Relaxed structures: Sc3ZnO

In Sc3ZnO, one O atom in 6 was replaced by C, N or F. All runs used one cell of 30 atoms, in which the atoms and the lattice relaxed.

C substituting for O in Sc3ZnO (P63/m), 1 in 6, relaxed in r2SCAN:
{"group": "R-3", "cell": {"a": 10.657, "c": 15.575}, "sites": [["C", "3a", 0, 0, 0], ["O", "3b", 0, 0, 0.5], ["O", "6c", 0, 0, 0.1723], ["O", "6c", 0, 0, 0.3357], ["Sc", "18f", 0.0179, 0.1759, 0.2528], ["Sc", "18f", 0.0182, 0.1761, 0.5826], ["Sc", "18f", 0.0182, 0.1734, 0.9157], ["Zn", "18f", 0.001, 0.3358, 0.0832]]}

C substituting for O in Sc3ZnO (P63/m), 1 in 6, relaxed in PBEsol:
{"group": "R-3", "cell": {"a": 10.562, "c": 15.442}, "sites": [["C", "3a", 0, 0, 0], ["O", "3b", 0, 0, 0.5], ["O", "6c", 0, 0, 0.172], ["O", "6c", 0, 0, 0.3356], ["Sc", "18f", 0.0182, 0.176, 0.2526], ["Sc", "18f", 0.0185, 0.1761, 0.5826], ["Sc", "18f", 0.0187, 0.1738, 0.9156], ["Zn", "18f", 0.001, 0.3355, 0.0832]]}

C substituting for O in Sc3ZnO (P63/m), 1 in 6, relaxed in HSE06 (doubtful):
{"group": "R-3", "cell": {"a": 10.712, "c": 15.601}, "sites": [["C", "3a", 0, 0, 0], ["O", "3b", 0, 0, 0.5], ["O", "6c", 0, 0, 0.1724], ["O", "6c", 0, 0, 0.3358], ["Sc", "18f", 0, 0.8337, 0.7472], ["Sc", "18f", 0.0001, 0.8363, 0.0842], ["Sc", "18f", 0.0011, 0.1671, 0.5828], ["Zn", "18f", 0.0002, 0.3357, 0.0831]]}

C substituting for O in Sc3ZnO (P63/m), 1 in 6, relaxed in HSEsol (doubtful):
{"group": "R-3", "cell": {"a": 10.608, "c": 15.442}, "sites": [["C", "3a", 0, 0, 0], ["O", "3b", 0, 0, 0.5], ["O", "6c", 0, 0, 0.1723], ["O", "6c", 0, 0, 0.3357], ["Sc", "18f", 0.0016, 0.1672, 0.2529], ["Sc", "18f", 0.0017, 0.1649, 0.9155], ["Sc", "18f", 0.0025, 0.168, 0.5828], ["Zn", "18f", 0.0003, 0.3356, 0.0831]]}

N substituting for O in Sc3ZnO (P63/m), 1 in 6, relaxed in r2SCAN:
{"group": "R-3", "cell": {"a": 10.629, "c": 15.486}, "sites": [["N", "3a", 0, 0, 0], ["O", "3b", 0, 0, 0.5], ["O", "6c", 0, 0, 0.1697], ["O", "6c", 0, 0, 0.3345], ["Sc", "18f", 0.0137, 0.1716, 0.917], ["Sc", "18f", 0.0137, 0.1744, 0.2513], ["Sc", "18f", 0.0144, 0.1746, 0.583], ["Zn", "18f", 0.0001, 0.3342, 0.0834]]}

N substituting for O in Sc3ZnO (P63/m), 1 in 6, relaxed in PBEsol:
{"group": "R-3", "cell": {"a": 10.535, "c": 15.361}, "sites": [["N", "3a", 0, 0, 0], ["O", "3b", 0, 0, 0.5], ["O", "6c", 0, 0, 0.1696], ["O", "6c", 0, 0, 0.3345], ["Sc", "18f", 0.0152, 0.1749, 0.2513], ["Sc", "18f", 0.0154, 0.1724, 0.9169], ["Sc", "18f", 0.016, 0.1752, 0.583], ["Zn", "18f", 0.0002, 0.3342, 0.0834]]}

N substituting for O in Sc3ZnO (P63/m), 1 in 6, relaxed in HSE06 (doubtful):
{"group": "R-3", "cell": {"a": 10.681, "c": 15.51}, "sites": [["N", "3a", 0, 0, 0], ["O", "3b", 0, 0, 0.5], ["O", "6c", 0, 0, 0.1699], ["O", "6c", 0, 0, 0.3346], ["Sc", "18f", 0.0003, 0.1671, 0.5831], ["Sc", "18f", 0.0005, 0.8334, 0.7486], ["Sc", "18f", 0.0008, 0.8364, 0.0831], ["Zn", "18f", 0.0001, 0.6657, 0.9166]]}

N substituting for O in Sc3ZnO (P63/m), 1 in 6, relaxed in HSEsol (doubtful):
{"group": "R-3", "cell": {"a": 10.577, "c": 15.352}, "sites": [["N", "3a", 0, 0, 0], ["O", "3b", 0, 0, 0.5], ["O", "6c", 0, 0, 0.1699], ["O", "6c", 0, 0, 0.3346], ["Sc", "18f", 0.0003, 0.1672, 0.5831], ["Sc", "18f", 0.0005, 0.8333, 0.7485], ["Sc", "18f", 0.0007, 0.8361, 0.0832], ["Zn", "18f", 0.0001, 0.6657, 0.9166]]}

F substituting for O in Sc3ZnO (P63/m), 1 in 6, relaxed in r2SCAN:
{"group": "R-3", "cell": {"a": 10.708, "c": 15.233}, "sites": [["F", "3a", 0, 0, 0], ["O", "3b", 0, 0, 0.5], ["O", "6c", 0, 0, 0.1626], ["O", "6c", 0, 0, 0.3321], ["Sc", "18f", 0.0364, 0.1849, 0.5834], ["Sc", "18f", 0.0407, 0.186, 0.2497], ["Sc", "18f", 0.0415, 0.1943, 0.913], ["Zn", "18f", 0.0008, 0.6649, 0.2509]]}

F substituting for O in Sc3ZnO (P63/m), 1 in 6, relaxed in PBEsol:
{"group": "R-3", "cell": {"a": 10.61, "c": 15.109}, "sites": [["F", "3a", 0, 0, 0], ["O", "3b", 0, 0, 0.5], ["O", "6c", 0, 0, 0.1626], ["O", "6c", 0, 0, 0.332], ["Sc", "18f", 0.0332, 0.1833, 0.5836], ["Sc", "18f", 0.037, 0.1843, 0.2494], ["Sc", "18f", 0.0379, 0.1925, 0.9131], ["Zn", "18f", 0.0005, 0.6651, 0.2508]]}

F substituting for O in Sc3ZnO (P63/m), 1 in 6, relaxed in HSE06 (doubtful):
{"group": "R-3", "cell": {"a": 10.749, "c": 15.313}, "sites": [["F", "3a", 0, 0, 0], ["O", "3b", 0, 0, 0.5], ["O", "6c", 0, 0, 0.1635], ["O", "6c", 0, 0, 0.3328], ["Sc", "18f", 0.0335, 0.1838, 0.5829], ["Sc", "18f", 0.0409, 0.1852, 0.2513], ["Sc", "18f", 0.0439, 0.1952, 0.9112], ["Zn", "18f", 0.0023, 0.6719, 0.584]]}

F substituting for O in Sc3ZnO (P63/m), 1 in 6, relaxed in HSEsol (doubtful):
{"group": "R-3", "cell": {"a": 10.644, "c": 15.127}, "sites": [["F", "3a", 0, 0, 0], ["O", "3b", 0, 0, 0.5], ["O", "6c", 0, 0, 0.1634], ["O", "6c", 0, 0, 0.3327], ["Sc", "18f", 0.0351, 0.1844, 0.583], ["Sc", "18f", 0.0421, 0.1858, 0.2509], ["Sc", "18f", 0.0446, 0.1952, 0.9117], ["Zn", "18f", 0.0023, 0.6714, 0.584]]}
